Relaxed structures: In4TeS3

The Te and S atoms of In4TeS3 were arranged in different patterns on the sites that they share. All patterns used one cell of 16 atoms with 8 of these sites, and the atoms and the lattice relaxed.

In4TeS3 (Pm), relaxed in r2SCAN (VASP):
{"group": "Pm", "cell": {"a": 4.902, "b": 4.087, "c": 10.91, "beta": 91.3}, "sites": [["In", "1a", 0.1189, 0, 0.1239], ["In", "1a", 0.8615, 0, 0.8924], ["In", "1b", 0.435, 0.5, 0.6178], ["In", "1b", 0.6281, 0.5, 0.3739], ["S", "1a", 0.9373, 0, 0.3376], ["S", "1b", 0.4296, 0.5, 0.1578], ["S", "1b", 0.5527, 0.5, 0.848], ["Te", "1a", 0.0368, 0, 0.6486]]}

In4TeS3 (Pm), relaxed in PBEsol (GPAW) (doubtful: it relaxed to a cell whose proportions differ from the given one's by over 8%):
{"group": "Pm", "cell": {"a": 4.535, "b": 4.049, "c": 10.904, "beta": 90.78}, "sites": [["In", "1a", 0.1191, 0, 0.1233], ["In", "1a", 0.8503, 0, 0.8942], ["In", "1b", 0.452, 0.5, 0.6179], ["In", "1b", 0.6231, 0.5, 0.3714], ["S", "1a", 0.9732, 0, 0.3443], ["S", "1b", 0.4649, 0.5, 0.1498], ["S", "1b", 0.5097, 0.5, 0.8525], ["Te", "1a", 0.0076, 0, 0.6466]]}

In4TeS3 (C2/m), Cm order with 50% unlike pairs, relaxed in PBEsol (GPAW) (doubtful: it relaxed to a cell whose proportions differ from the given one's by over 8%):
{"group": "C2/m", "cell": {"a": 9.127, "b": 8.127, "c": 10.872, "beta": 90.62}, "sites": [["In", "4i", 0.1806, 0.5, 0.8947], ["In", "4i", 0.186, 0, 0.8756], ["In", "8j", 0.0454, 0.2682, 0.3769], ["S", "4i", 0.233, 0.5, 0.345], ["S", "8j", 0.0133, 0.2476, 0.851], ["Te", "4i", 0.2466, 0, 0.354]]}

In4TeS3 (P21), relaxed in PBEsol (GPAW) (doubtful: it relaxed to a cell whose proportions differ from the given one's by over 8%):
{"group": "P2_1", "cell": {"a": 6.078, "b": 10.893, "c": 6.132, "beta": 96.43}, "sites": [["In", "2a", 0.025, 0.8822, 0.1897], ["In", "2a", 0.0634, 0.6252, 0.6897], ["In", "2a", 0.4243, 0.1086, 0.8185], ["In", "2a", 0.4328, 0.3761, 0.2794], ["S", "2a", 0.0054, 0.1535, 0.7301], ["S", "2a", 0.0143, 0.348, 0.2265], ["S", "2a", 0.4904, 0.6507, 0.7616], ["Te", "2a", 0.4979, 0.8557, 0.2558]]}

In4TeS3 (C2/m), Cm order with 0% unlike pairs, relaxed in r2SCAN (VASP):
{"group": "C2/m", "cell": {"a": 9.567, "b": 8.167, "c": 11.002, "beta": 91.11}, "sites": [["In", "4i", 0.0579, 0.5, 0.1206], ["In", "4i", 0.0757, 0, 0.1078], ["In", "8j", 0.2022, 0.265, 0.6221], ["S", "4i", 0.0316, 0.5, 0.6613], ["S", "8j", 0.2259, 0.2561, 0.1533], ["Te", "4i", 0.0064, 0, 0.6513]]}

In4TeS3 (C2/m), Cm order with 0% unlike pairs, relaxed in PBEsol (GPAW):
{"group": "C2/m", "cell": {"a": 9.022, "b": 8.108, "c": 10.942, "beta": 90.63}, "sites": [["In", "4i", 0.0598, 0.5, 0.6197], ["In", "4i", 0.0783, 0, 0.607], ["In", "8j", 0.2064, 0.2701, 0.1228], ["S", "4i", 0.0161, 0.5, 0.1569], ["S", "8j", 0.2409, 0.2553, 0.6488], ["Te", "4i", 0.0007, 0, 0.8515]]}
